Relaxed structures: PdHg

Films of PdHg were cut with (001) or (110) faces. Each has the bulk's composition, and bare surfaces. The in-plane lattice was held at the bulk's, and all atoms relaxed.

PdHg (P213), relaxed in r2SCAN:
{"group": "P2_13", "cell": {"a": 5.253}, "sites": [["Hg", "4a", 0.1568, 0.8432, 0.3432], ["Pd", "4a", 0.153, 0.653, 0.847]]}

PdHg (P213), relaxed in PBEsol:
{"group": "P2_13", "cell": {"a": 5.195}, "sites": [["Hg", "4a", 0.1561, 0.8439, 0.3439], ["Pd", "4a", 0.1532, 0.6532, 0.8468]]}

The (001) surface of PdHg (P213), 13.0 Å film, relaxed in r2SCAN:
20
Lattice="5.2521 0 0 0 5.2521 0 0 0 24.3964" pbc="T T F"
Hg 0.425 1.931 6.564
Hg 2.399 4.749 6.656
Pd 3.132 2.167 7.538
Pd 4.968 4.578 7.461
Pd 1.807 0.433 9.283
Hg 1.084 3.084 9.298
Hg 4.424 0.752 9.856
Pd 3.698 3.37 10.097
Hg 1.958 1.76 11.771
Pd 0.654 4.439 11.753
Pd 4.599 1.813 12.643
Hg 3.294 4.386 12.626
Pd 1.554 0.744 14.299
Hg 0.828 3.378 14.541
Hg 4.168 0.458 15.098
Pd 3.445 3.059 15.114
Pd 0.284 1.952 16.936
Pd 2.12 4.793 16.858
Hg 2.853 2.123 17.74
Hg 4.827 4.557 17.832

The (001) surface of PdHg (P213), 13.0 Å film, relaxed in PBEsol:
20
Lattice="5.1951 0 0 0 5.1951 0 0 0 24.3964" pbc="T T F"
Hg 0.461 1.924 6.633
Hg 2.248 4.629 6.722
Pd 3.131 2.092 7.6
Pd 4.79 4.585 7.567
Pd 1.794 0.404 9.317
Hg 1.014 3.03 9.3
Hg 4.381 0.787 9.955
Pd 3.599 3.384 10.095
Pd 0.659 4.376 11.742
Hg 1.93 1.756 11.763
Hg 3.265 4.354 12.634
Pd 4.536 1.779 12.654
Pd 1.596 0.786 14.302
Hg 0.814 3.384 14.442
Hg 4.181 0.432 15.097
Pd 3.401 3.001 15.079
Pd 0.406 1.988 16.829
Pd 2.064 4.689 16.796
Hg 2.947 2.031 17.674
Hg 4.735 4.521 17.763

The (110) surface of PdHg (P213), 11.0 Å film, relaxed in r2SCAN:
24
Lattice="5.2521 0 0 0 7.4276 0 0 0 23.5632" pbc="T T F"
Hg 2.377 4.645 6.675
Hg 0.39 7.411 6.967
Pd 4.991 4.737 7.36
Pd 3.023 7.172 7.866
Pd 1.294 2.363 8.107
Hg 3.911 2.384 8.375
Pd 1.741 4.931 9.354
Hg 4.314 5.701 9.81
Hg 1.419 0.202 10.07
Pd 3.991 0.924 10.801
Hg 0.715 2.952 10.883
Pd 3.347 3.714 11.55
Pd 0.721 5.571 12.013
Hg 3.341 6.332 12.68
Pd 1.365 0.933 12.762
Hg 4.046 1.655 13.493
Hg 1.688 3.584 13.753
Pd 4.367 4.354 14.209
Hg 1.285 6.901 15.188
Pd 3.92 6.921 15.456
Pd 0.397 2.112 15.698
Pd 2.365 4.547 16.203
Hg 3.016 1.874 16.596
Hg 5.003 4.64 16.888

The (110) surface of PdHg (P213), 11.0 Å film, relaxed in PBEsol:
24
Lattice="5.1951 0 0 0 7.347 0 0 0 23.5632" pbc="T T F"
Hg 2.366 4.686 6.724
Hg 0.394 0.041 7.055
Pd 4.953 4.744 7.401
Pd 3.008 7.18 7.933
Pd 1.262 2.402 8.125
Hg 3.845 2.484 8.508
Pd 1.742 4.891 9.385
Hg 4.282 5.674 9.84
Hg 1.369 0.217 10.083
Pd 3.907 0.933 10.805
Hg 0.719 2.916 10.901
Pd 3.323 3.684 11.531
Pd 0.726 5.5 12.032
Hg 3.316 6.268 12.662
Pd 1.31 0.904 12.758
Hg 3.966 1.62 13.48
Hg 1.685 3.51 13.723
Pd 4.339 4.293 14.179
Hg 1.248 6.7 15.055
Pd 3.86 6.781 15.438
Pd 0.41 2.004 15.63
Pd 2.355 4.439 16.163
Hg 2.992 1.795 16.508
Hg 4.964 4.498 16.839
